Computed properties of Fe6Sn3SiGe2 (P3m1)

This crystal was built from Fe2SnGe (P-6m2; itself made from CoSn by substitution) by replacing 33.3% of the Ge by Si in an ordered pattern.

How was it computed?
We optimised the atoms and lattice with plane-wave PBEsol in VASP, keeping the symmetry. We then ran LAK (VASP) on the result. For comparison we relaxed it with the machine-learned potential PET-OMat-S.

Computing times, on virtual CPUs of a shared server
Method | k-points | One run
PBEsol (VASP) | 8×8×4 | 2.4 min on 16 CPUs
LAK (VASP) | 8×8×4 | 4.7 min on 8 CPUs
PET-OMat-S | n/a | under 1 s on 1 CPU
One run is the wall time to compute the 12-atom cell from scratch, at fixed geometry with those k-points, plus any analysis of its bands, orbitals and charges, which differs between methods.

Bulk Fe6Sn3SiGe2 was computed with parallel spins. At its relaxed geometry under PBEsol, one antiparallel start ends about 120 meV per magnetic atom higher, and no other order was tried.

Where are the atoms?
The crystal is trigonal, P3m1 (No. 156), with a = 5.053 Å, c = 8.261 Å. Its sites are Fe 3d (0.0154, 0.5077, 0.003), 3d (0.0151, 0.5075, 0.497); Si 1b (1/3, 2/3, 0.251); Ge 1a (0, 0, 0.002), 1b (1/3, 2/3, 0.749); Sn 1c (2/3, 1/3, 0.250), 1c (2/3, 1/3, 0.750), 1a (0, 0, 0.497).

What does the calculation predict?
Method | Formation energy (eV/atom) | Spin moment per atom (μB) | Volume per atom (Å³) | Bulk modulus (GPa)
PBEsol | −0.115 | 0.67 | 15.22 | n/a
PET-OMat-S | −0.044 | n/a | 15.97 | 106
LAK | n/a | 1.15 | n/a | n/a

It has no band gap in PBEsol, and the states at the Fermi level are mainly Fe d.

What is known of its stability?
At 0 K, PET-OMat-S finds no imaginary vibration in a supercell of 48 atoms. Its PBEsol energy of mixing from Fe2SnGe and Fe2SnSi in the P-6m2 structure is −7 meV/atom.